Relaxed structures: Y2Sc3N5

Biaxial strain was applied to Y2Sc3N5 in the (10-10) plane. Positive strain is tensile. Indices refer to the conventional cell of the ordered crystal (R-3m). On the cubic axes of the simpler crystal in which Sc and Y aren't told apart, (10-10) is of the type {211}. The atoms and the rest of the lattice relaxed, so that the only stress is the imposed one.

Y2Sc3N5 (R-3m), -0.75% biaxial strain in the (10-10) plane, relaxed in PBEsol (VASP):
{"group": "C2/m", "cell": {"a": 5.695, "b": 3.251, "c": 13.397, "beta": 98.16}, "sites": [["N", "2d", 0, 0.5, 0.5], ["N", "4i", 0.1042, 0, 0.3097], ["N", "4i", 0.1979, 0.5, 0.0952], ["Sc", "2a", 0, 0, 0], ["Sc", "4i", 0.1979, 0, 0.5949], ["Y", "4i", 0.0989, 0.5, 0.7975]]}

Y2Sc3N5 (R-3m), -1.5% biaxial strain in the (10-10) plane, relaxed in PBEsol (VASP):
{"group": "C2/m", "cell": {"a": 5.718, "b": 3.226, "c": 13.299, "beta": 98.26}, "sites": [["N", "2d", 0, 0.5, 0.5], ["N", "4i", 0.1053, 0, 0.3098], ["N", "4i", 0.1974, 0.5, 0.0952], ["Sc", "2a", 0, 0, 0], ["Sc", "4i", 0.1975, 0, 0.5948], ["Y", "4i", 0.0987, 0.5, 0.7975]]}

Y2Sc3N5 (R-3m), -2.25% biaxial strain in the (10-10) plane, relaxed in PBEsol (VASP):
{"group": "C2/m", "cell": {"a": 5.742, "b": 3.201, "c": 13.201, "beta": 98.34}, "sites": [["N", "2d", 0, 0.5, 0.5], ["N", "4i", 0.1062, 0, 0.31], ["N", "4i", 0.197, 0.5, 0.0952], ["Sc", "2a", 0, 0, 0], ["Sc", "4i", 0.1971, 0, 0.5948], ["Y", "4i", 0.0985, 0.5, 0.7974]]}

Y2Sc3N5 (R-3m), -2.25% biaxial strain in the (10-10) plane, other dimensions held, relaxed in PBEsol (VASP):
{"group": "C2/m", "cell": {"a": 5.673, "b": 3.201, "c": 13.197, "beta": 98.24}, "sites": [["N", "2d", 0, 0.5, 0.5], ["N", "4i", 0.1052, 0, 0.3101], ["N", "4i", 0.1975, 0.5, 0.0951], ["Sc", "2a", 0, 0, 0], ["Sc", "4i", 0.1975, 0, 0.5947], ["Y", "4i", 0.0987, 0.5, 0.7974]]}
